Monoclinic SnPtS4 from first principles

This crystal was modelled from HfPtTe4 (P2/m; itself made from PtSe2 by substitution) by replacing Te by S, then replacing Hf by Sn.

How was it computed?
We optimised the atoms and lattice with plane-wave PBE+D3(BJ), keeping the symmetry. We then ran the hybrid HSE06 on the result.

Computing times, on virtual CPUs of a shared Intel Xeon (Granite Rapids) server
Method | k-points | One run
PBE+D3(BJ) | 7×11×7 | 95 s on 1 CPU
HSE06 | 4×6×4 | 3.2 min on 2 CPUs
One run is the wall time to compute the 6-atom cell from scratch, at fixed geometry with those k-points, plus any analysis of its bands, orbitals and charges, which differs between methods.

The HSE06 k-mesh misses a band edge, which was reached by a step of 0.16 eV along the PBE+D3(BJ) bands. Spin-orbit coupling is left out of the properties listed below, though the crystal holds Pt. The formation energy's elemental references include the S8 molecule. In PBE+D3(BJ), the conduction edge lies off the points of symmetry and was only roughly located, which at times puts the electron mass 10% or more off.

What does the calculation predict?
Property | PBE+D3(BJ) | HSE06
Band gap (eV) | 0.70 | 1.35
Formation energy (eV/atom) | −0.524 | n/a
Volume per atom (Å³) | 20.06 | n/a
Harmonic-mean electron mass (m_e) | 0.536 | n/a
Harmonic-mean hole mass (m_e) | 0.50 | n/a

In PBE+D3(BJ) the gap is indirect; the valence edge is mainly S p; the conduction edge is mainly S p and Pt d.

Where are the atoms?
The crystal is monoclinic (P2/m). Its primitive cell in fractional coordinates:
a, b, c = 5.298, 3.632, 6.257 Å; α, β, γ = 90°, 90.77°, 90°
S 0.2417 0.5 0.8556
S 0.7345 0 0.685
S 0.2655 0 0.315
S 0.7583 0.5 0.1444
Sn 0 0.5 0.5
Pt 0 0 0

Sn has 6 S at 2.55 to 2.58 Å; Pt has 6 S at 2.41 Å.